Relaxed structures: Hf7ZrN8

Biaxial strain was applied to Hf7ZrN8 in the (10-10) plane. Positive strain is tensile. The atoms and the rest of the lattice relaxed, so that the only stress is the imposed one.

Hf7ZrN8 (P-6m2), -2% biaxial strain in the (10-10) plane, relaxed in PBEsol (VASP):
{"group": "Amm2", "cell": {"a": 21.116, "b": 3.063, "c": 5.473}, "sites": [["Hf", "2b", 0.5, 0, 0.6665], ["Hf", "4c", 0.1257, 0, 0.3334], ["Hf", "4c", 0.2505, 0, 0.6665], ["Hf", "4c", 0.3753, 0, 0.3334], ["N", "4c", 0.0639, 0, 0.0001], ["N", "4c", 0.1883, 0, 0.9999], ["N", "4c", 0.313, 0, 0], ["N", "4c", 0.4377, 0, 0], ["Zr", "2a", 0, 0, 0.667]]}

Hf7ZrN8 (P-6m2), -1% biaxial strain in the (10-10) plane, relaxed in PBEsol (VASP):
{"group": "Amm2", "cell": {"a": 21.331, "b": 3.094, "c": 5.443}, "sites": [["Hf", "2b", 0.5, 0, 0.6665], ["Hf", "4c", 0.1257, 0, 0.3334], ["Hf", "4c", 0.2505, 0, 0.6665], ["Hf", "4c", 0.3753, 0, 0.3334], ["N", "4c", 0.064, 0, 0], ["N", "4c", 0.1883, 0, 0.9999], ["N", "4c", 0.313, 0, 0], ["N", "4c", 0.4377, 0, 0], ["Zr", "2a", 0, 0, 0.6668]]}

Hf7ZrN8 (P-6m2), +1% biaxial strain in the (10-10) plane, relaxed in PBEsol (VASP):
{"group": "Amm2", "cell": {"a": 21.762, "b": 3.157, "c": 5.385}, "sites": [["Hf", "2b", 0.5, 0, 0.333], ["Hf", "4c", 0.1257, 0, 0.6669], ["Hf", "4c", 0.2505, 0, 0.333], ["Hf", "4c", 0.3753, 0, 0.6669], ["N", "4c", 0.0642, 0, 0.0001], ["N", "4c", 0.1885, 0, 0.9999], ["N", "4c", 0.3131, 0, 0], ["N", "4c", 0.4377, 0, 0], ["Zr", "2a", 0, 0, 0.3334]]}

Hf7ZrN8 (P-6m2), +2% biaxial strain in the (10-10) plane, relaxed in PBEsol (VASP):
{"group": "Amm2", "cell": {"a": 21.978, "b": 3.188, "c": 5.357}, "sites": [["Hf", "2b", 0.5, 0, 0.3325], ["Hf", "4c", 0.1258, 0, 0.6673], ["Hf", "4c", 0.2506, 0, 0.3325], ["Hf", "4c", 0.3753, 0, 0.6674], ["N", "4c", 0.0643, 0, 0.0002], ["N", "4c", 0.1886, 0, 0.9998], ["N", "4c", 0.3131, 0, 0], ["N", "4c", 0.4377, 0, 0.9999], ["Zr", "2a", 0, 0, 0.3333]]}

Hf7ZrN8 (P-6m2), +2% biaxial strain in the (10-10) plane, other dimensions held, relaxed in PBEsol (VASP):
{"group": "Amm2", "cell": {"a": 21.978, "b": 3.188, "c": 5.413}, "sites": [["Hf", "2b", 0.5, 0, 0.3327], ["Hf", "4c", 0.1257, 0, 0.6672], ["Hf", "4c", 0.2505, 0, 0.3326], ["Hf", "4c", 0.3753, 0, 0.6673], ["N", "4c", 0.0643, 0, 0.0001], ["N", "4c", 0.1885, 0, 0.9999], ["N", "4c", 0.3131, 0, 0], ["N", "4c", 0.4377, 0, 0], ["Zr", "2a", 0, 0, 0.333]]}
